Crystal record: PbGeMo2Te6 (R3)

The starting structure is that of GeCrTe3 (R-3), with Cr replaced by Mo and half of the Ge replaced by Pb in one ordered arrangement.

How was it computed?
Structure relaxed by rev-vdW-DF2 in the program VASP. Also run on that structure: LDA (GPAW) and all-electron LDA (VWN) (FLEUR).

Computing times, on virtual CPUs of a shared server
Method | k-points | One run
rev-vdW-DF2 (VASP) | 6×6×6 | not given
LDA (GPAW) | 6×6×6 | 5.3 min on 6 CPUs
LDA (VWN) (FLEUR) | 6×6×6 | not given
r2SCAN+rVV10 (VASP) | 6×6×6 | not given
HSE06 (VASP) | 3×3×3 | not given
One run is the wall time to compute the 10-atom cell from scratch, at fixed geometry with those k-points, plus any analysis of its bands, orbitals and charges, which differs between methods.

The density of states is a broadened average over interpolated bands, and can be 20% or more from the value at the Fermi level itself. The spins were started parallel, and another order may lie lower.

Where are the atoms?
The crystal is trigonal (R3). Its primitive cell in extended XYZ format, in Å:
10
Lattice="0 4.1825 -6.5647 3.6221 -2.0912 -6.5647 -3.6221 -2.0912 -6.5647" pbc="T T T"
Ge 0 0 -19.102
Mo 0 0 -12.911
Mo 0 0 -6.242
Te 2.166 0.39 -7.893
Te -0.745 -2.071 -7.893
Te -1.421 1.681 -7.893
Te -2.331 -0.009 -11.331
Te 1.158 2.023 -11.331
Te 1.173 -2.014 -11.331
Pb 0 0 -2.542

What does the calculation predict?
Property | rev-vdW-DF2 | LDA | LDA (VWN)
Formation energy (eV/atom) | 0.043 | n/a | n/a
Spin moment per atom (μB) | 0.41 | 0.39 | 0.39
Volume per atom (Å³) | 29.84 | n/a | n/a
Density of states at E_F (states/eV per atom) | 0.47 | 0.58 | 0.59

It has no band gap in rev-vdW-DF2, and the states at the Fermi level are mainly Mo d and Te p.

What is known of its stability?
In rev-vdW-DF2 it is unstable against its elements.